Relaxed structures from a DFT study of GaAs (F-43m) with Te on 3.12% of the As sites (6.9×10²⁰ cm⁻³); periodic array of neutral dopants, at the undoped r2SCAN lattice

They can include metastable forms, forms that only their symmetry keeps from distorting, and reference structures, such as a clean host or a free molecule. Many lattices were held, and may come from another functional.

A doped cell (31 As, 32 Ga and 1 Te atoms), relaxed in r2SCAN on the undoped crystal's lattice:
64
Lattice="11.336 0 0 0 11.336 0 0 0 11.336" pbc="T T T"
As 1.445 1.403 1.39
As 7.057 1.431 1.39
As 4.252 4.254 1.414
As 9.905 4.279 1.389
As 1.42 7.086 1.414
As 7.081 7.084 1.414
As 4.249 9.916 1.414
As 9.933 9.891 1.39
Ga 0.128 2.963 2.706
Ga 8.373 11.207 2.706
Ga 2.849 0.001 2.834
Ga 5.653 2.835 2.834
Ga 2.848 5.683 2.826
Ga 8.501 5.683 2.834
Ga -0.001 8.487 2.834
Ga 5.653 8.488 2.827
Te 9.92 1.416 4.249
As 7.058 4.278 4.237
As 1.445 9.89 4.236
As 4.25 1.418 4.251
As 1.445 4.279 4.265
As 4.251 7.085 4.251
As 9.918 7.086 4.251
As 7.056 9.891 4.266
Ga 5.651 0 5.668
Ga 2.849 2.835 5.669
Ga 0 5.684 5.668
Ga 5.655 5.681 5.676
Ga 2.849 8.488 5.676
Ga 8.501 8.488 5.668
Ga 8.377 2.96 5.795
Ga 0.129 11.207 5.795
As 1.445 1.431 7.112
As 7.058 1.402 7.112
As 4.251 4.254 7.088
As 9.934 4.278 7.112
As 1.42 7.085 7.089
As 7.082 7.086 7.089
As 4.251 9.916 7.089
As 9.905 9.891 7.112
Ga 8.503 0.001 8.517
Ga 0 2.834 8.517
Ga 5.656 2.84 8.515
Ga 2.836 5.67 8.504
Ga 8.495 5.681 8.515
Ga 0.006 8.488 8.516
Ga 5.667 8.501 8.504
Ga 2.846 11.329 8.517
As 4.252 1.416 9.918
As 9.918 1.418 9.919
As 1.421 4.253 9.918
As 7.081 4.254 9.92
As 4.25 7.086 9.919
As 9.919 7.084 9.919
As 1.419 9.916 9.92
As 7.083 9.916 9.918
Ga 11.335 0.001 11.323
Ga 2.85 2.84 11.322
Ga 8.501 2.835 11.322
Ga 0.009 5.682 11.321
Ga 5.665 5.67 11.333
Ga 2.835 8.501 11.334
Ga 8.494 8.486 11.322
Ga 5.654 11.328 11.321
